Relaxed structures: ZrTi3Pt4Si4

One point defect at a time was put into ZrTi3Pt4Si4: Ti vacancy (site 1 of 3); Zr-on-Pt antisite (site 2 of 4). The perfect cell has 24 atoms. Its lattice was held, and the atoms relaxed.

ZrTi3Pt4Si4 (Pm), relaxed in r2SCAN:
{"group": "Pm", "cell": {"a": 6.434, "b": 3.822, "c": 7.402, "beta": 90.13}, "sites": [["Pt", "1a", 0.1464, 0, 0.065], ["Pt", "1a", 0.6496, 0, 0.4377], ["Pt", "1b", 0.3531, 0.5, 0.5652], ["Pt", "1b", 0.8543, 0.5, 0.9319], ["Si", "1a", 0.2502, 0, 0.3822], ["Si", "1a", 0.769, 0, 0.1225], ["Si", "1b", 0.2375, 0.5, 0.8699], ["Si", "1b", 0.742, 0.5, 0.6242], ["Ti", "1a", 0.024, 0, 0.6753], ["Ti", "1a", 0.527, 0, 0.8229], ["Ti", "1b", 0.9722, 0.5, 0.3283], ["Zr", "1b", 0.4745, 0.5, 0.175]]}

ZrTi3Pt4Si4 (Pm), relaxed in PBEsol:
{"group": "Pm", "cell": {"a": 6.384, "b": 3.806, "c": 7.38, "beta": 90.13}, "sites": [["Pt", "1a", 0.1467, 0, 0.0634], ["Pt", "1a", 0.6492, 0, 0.4387], ["Pt", "1b", 0.3528, 0.5, 0.5642], ["Pt", "1b", 0.8541, 0.5, 0.9332], ["Si", "1a", 0.2492, 0, 0.3814], ["Si", "1a", 0.7678, 0, 0.1234], ["Si", "1b", 0.2387, 0.5, 0.8696], ["Si", "1b", 0.7432, 0.5, 0.6246], ["Ti", "1a", 0.0251, 0, 0.676], ["Ti", "1a", 0.5281, 0, 0.8227], ["Ti", "1b", 0.9714, 0.5, 0.3272], ["Zr", "1b", 0.4736, 0.5, 0.1756]]}

ZrTi3Pt4Si4 (Pm), relaxed in r2SCAN+SOC:
{"group": "Pm", "cell": {"a": 6.43, "b": 3.822, "c": 7.392, "beta": 90.13}, "sites": [["Pt", "1a", 0.353, 0, 0.565], ["Pt", "1a", 0.8544, 0, 0.9322], ["Pt", "1b", 0.1465, 0.5, 0.0648], ["Pt", "1b", 0.6496, 0.5, 0.4378], ["Si", "1a", 0.2374, 0, 0.8698], ["Si", "1a", 0.7418, 0, 0.6243], ["Si", "1b", 0.2504, 0.5, 0.3821], ["Si", "1b", 0.7691, 0.5, 0.1225], ["Ti", "1a", 0.9722, 0, 0.3283], ["Ti", "1b", 0.024, 0.5, 0.6753], ["Ti", "1b", 0.527, 0.5, 0.8229], ["Zr", "1a", 0.4746, 0, 0.175]]}

A neutral Ti vacancy (site 1 of 3) in ZrTi3Pt4Si4 (Pm), 24-atom cell, relaxed in r2SCAN:
23
Lattice="-6.4339 3.8222 -0.0072 6.4339 3.8222 0.0072 -0.0084 -3.8222 -7.4015" pbc="T T T"
Pt -0.994 -1.865 -6.946
Pt -0.994 1.865 -6.946
Si 1.392 -1.926 -6.441
Si 1.392 1.926 -6.441
Zr -3.09 0 -6.082
Zr 3.361 0 -6.112
Ti 0.166 0 -4.936
Si -1.58 1.927 -4.594
Si 4.854 1.895 -4.586
Pt -4.194 1.937 -4.141
Pt 2.24 1.885 -4.134
Pt -2.169 3.822 -3.261
Pt -2.293 0 -3.207
Si 1.677 3.822 -2.852
Si 1.707 0 -2.76
Ti -0.157 1.847 -2.419
Ti -0.157 5.797 -2.419
Ti -3.408 1.891 -1.298
Ti 3.026 1.931 -1.291
Si -1.514 3.822 -0.987
Si 4.941 3.822 -0.945
Pt -5.451 3.822 -0.506
Pt 0.967 3.822 -0.536

A neutral Ti vacancy (site 1 of 3) in ZrTi3Pt4Si4 (Pm), 24-atom cell, relaxed in PBEsol:
23
Lattice="-6.3836 3.8055 -0.007 6.3836 3.8055 0.007 -0.0081 -3.8055 -7.3798" pbc="T T T"
Pt -0.988 -1.861 -6.937
Pt -0.988 1.861 -6.937
Si 1.389 -1.923 -6.412
Si 1.389 1.923 -6.412
Zr -3.055 0 -6.062
Zr 3.338 0 -6.094
Ti 0.174 0 -4.93
Si -1.551 1.922 -4.586
Si 4.833 1.883 -4.579
Pt -4.154 1.929 -4.125
Pt 2.23 1.876 -4.118
Pt -2.159 3.806 -3.259
Pt -2.274 0 -3.21
Si 1.637 3.806 -2.847
Si 1.686 0 -2.747
Ti -0.158 1.845 -2.401
Ti -0.158 5.766 -2.401
Ti -3.39 1.877 -1.297
Ti 2.994 1.929 -1.29
Si -1.512 3.806 -0.989
Si 4.894 3.806 -0.95
Pt -5.412 3.806 -0.495
Pt 0.959 3.806 -0.515

A neutral Ti vacancy (site 1 of 3) in ZrTi3Pt4Si4 (Pm), 24-atom cell, relaxed in r2SCAN+SOC:
23
Lattice="-6.43 3.8216 -0.0075 6.43 3.8216 0.0075 -0.0087 -3.8216 -7.3923" pbc="T T T"
Pt -0.993 -1.865 -6.938
Pt -0.993 1.865 -6.938
Si 1.392 -1.927 -6.432
Si 1.392 1.927 -6.432
Zr -3.089 0 -6.074
Zr 3.357 0 -6.104
Ti 0.165 0 -4.932
Si -1.578 1.929 -4.587
Si 4.852 1.892 -4.58
Pt -4.19 1.936 -4.135
Pt 2.24 1.885 -4.128
Pt -2.174 3.822 -3.256
Pt -2.29 0 -3.205
Si 1.707 0 -2.758
Si 1.675 3.822 -2.85
Ti -0.156 1.847 -2.414
Ti -0.156 5.796 -2.414
Ti -3.405 1.891 -1.298
Ti 3.025 1.931 -1.29
Si -1.514 3.822 -0.986
Si 4.938 3.822 -0.944
Pt -5.45 3.822 -0.506
Pt 0.964 3.822 -0.534

A neutral Zr-on-Pt antisite (site 2 of 4) in ZrTi3Pt4Si4 (Pm), 24-atom cell, relaxed in r2SCAN:
24
Lattice="-6.4339 3.8222 -0.0072 6.4339 3.8222 0.0072 -0.0084 -3.8222 -7.4015" pbc="T T T"
Pt -0.937 -1.911 -6.971
Pt -0.937 1.911 -6.971
Si 1.481 -1.913 -6.467
Si 1.481 1.913 -6.467
Zr -2.999 0 -6.164
Zr 3.338 0 -6.085
Ti 0.089 0 -4.996
Ti 0.257 3.822 -5.01
Si 4.864 1.802 -4.663
Si -1.57 2.021 -4.67
Pt -4.229 1.91 -4.144
Pt 2.205 1.912 -4.137
Zr -2.308 0 -3.293
Pt -2.265 3.822 -3.199
Si 1.678 0 -2.778
Si 1.549 3.822 -2.729
Ti -0.182 1.867 -2.382
Ti -0.182 5.777 -2.382
Ti -3.404 1.842 -1.254
Ti 3.03 1.98 -1.247
Si -1.513 3.822 -0.976
Si 4.962 3.822 -0.902
Pt -5.424 3.822 -0.48
Pt 0.916 3.822 -0.45

A neutral Zr-on-Pt antisite (site 2 of 4) in ZrTi3Pt4Si4 (Pm), 24-atom cell, relaxed in PBEsol:
24
Lattice="-6.3836 3.8055 -0.007 6.3836 3.8055 0.007 -0.0081 -3.8055 -7.3798" pbc="T T T"
Pt -0.93 -1.901 -6.957
Pt -0.93 1.901 -6.957
Si 1.479 -1.904 -6.443
Si 1.479 1.904 -6.443
Zr -2.973 0 -6.137
Zr 3.324 0 -6.062
Ti 0.093 0 -4.984
Ti 0.254 3.806 -5.006
Si -1.557 2.005 -4.657
Si 4.826 1.801 -4.65
Pt -4.191 1.902 -4.127
Pt 2.193 1.904 -4.12
Zr -2.284 0 -3.278
Pt -2.249 3.806 -3.196
Si 1.656 0 -2.768
Si 1.529 3.806 -2.727
Ti -0.186 1.861 -2.372
Ti -0.186 5.751 -2.372
Ti -3.385 1.837 -1.259
Ti 2.999 1.968 -1.252
Si -1.51 3.806 -0.975
Si 4.918 3.806 -0.899
Pt -5.378 3.806 -0.473
Pt 0.914 3.806 -0.446

A neutral Zr-on-Pt antisite (site 2 of 4) in ZrTi3Pt4Si4 (Pm), 24-atom cell, relaxed in r2SCAN+SOC:
24
Lattice="-6.43 3.8216 -0.0075 6.43 3.8216 0.0075 -0.0087 -3.8216 -7.3923" pbc="T T T"
Pt -0.936 -1.911 -6.962
Pt -0.936 1.911 -6.962
Si 1.48 -1.913 -6.459
Si 1.48 1.913 -6.459
Zr -2.999 0 -6.156
Zr 3.336 0 -6.077
Ti 0.09 0 -4.99
Ti 0.255 3.822 -5.005
Si 4.859 1.803 -4.657
Si -1.571 2.019 -4.665
Pt -4.228 1.91 -4.139
Pt 2.202 1.912 -4.131
Zr -2.308 0 -3.287
Pt -2.262 3.822 -3.198
Si 1.679 0 -2.775
Si 1.547 3.822 -2.726
Ti -0.182 1.866 -2.379
Ti -0.182 5.777 -2.379
Ti -3.401 1.844 -1.253
Ti 3.03 1.977 -1.245
Si -1.512 3.822 -0.976
Si 4.961 3.822 -0.899
Pt -5.421 3.822 -0.48
Pt 0.915 3.822 -0.449
